V12AlGe3 (Pmmm)

The starting structure is Materials Project mp-1229060.

VASP relaxed the atoms and the lattice in PBE, with PBE PAW potentials (Al, V_pv, Ge_d), a 520 eV cutoff, Gaussian smearing of 0.1 eV and 6×6×3 k-points along the computed cell's own vectors. The spins are collinear and spin–orbit coupling is left out, so no moment has an orbital part. An atom's moment is the part within a sphere round it, so the atoms' moments needn't add up to the cell's. In a test, a search of spin orders like the one below ended with antiparallel spins for three in four known antiferromagnets, and with parallel ones for seven in eight ferromagnets.

Computing times, on virtual CPUs of a shared server
Method | k-points | Work | Runs | Total CPU time
PBE (VASP) | 6×6×3 | 1 cell of 16 atoms, relaxed | 6 | 4.9 h
A total includes any relaxation, mostly from another method's geometry, and further runs for band edges, spin states, other properties or references, whose cells and meshes can differ.

The PBE formation energy is against the pure elements, each relaxed by the same method, and has no fitted corrections. In a test on known compounds, such values lay typically 0.05 eV per atom from measured enthalpies, and over 0.18 in one case of ten. It doesn't show whether the crystal is stable against other compounds.

The crystal is orthorhombic, Pmmm (No. 47), with a = 4.770 Å, b = 4.786 Å, c = 9.539 Å. These and the sites are of the conventional cell, and the computed one has 16 atoms.

Element | Site | Position | Spin moment in PBE (μB)
Al | 1h | 1/2, 1/2, 1/2 | 0.00
V | 2s | 1/2, 0, 0.3759 | 0.00
V | 2s | 1/2, 0, 0.1250 | 0.00
V | 4x | 0.2485, 1/2, 0.2490 | 0.00
V | 2n | 0, 0.2507, 1/2 | 0.00
V | 2m | 0, 0.2487, 0 | 0.00
Ge | 1f | 1/2, 1/2, 0 | 0.00
Ge | 2q | 0, 0, 0.2498 | 0.00

Net spin moment of the 16-atom cell: PBE gives 0.00 μB
Formation energy: PBE gives −0.282 eV/atom
Volume: PBE gives 13.61 Å³ per atom

In PBE the state given has no atom with a moment of 0.1 μB or more, and no gap or one of under 0.1 eV. Its spins started with sizes of 2.5 μB on V. The crystal was first relaxed from a start with parallel spins, and two other patterns of signs were then tried at that geometry. The first state is the one given. The nearest other had parallel spins, with a net moment of 1.86 μB for this cell, and lay within 1 meV per atom of V of it, above or below. So small a difference leaves the true order open. The relaxation kept the symmetry of the atoms and their starting spins. Any distortions of under 0.02 Å were then averaged out.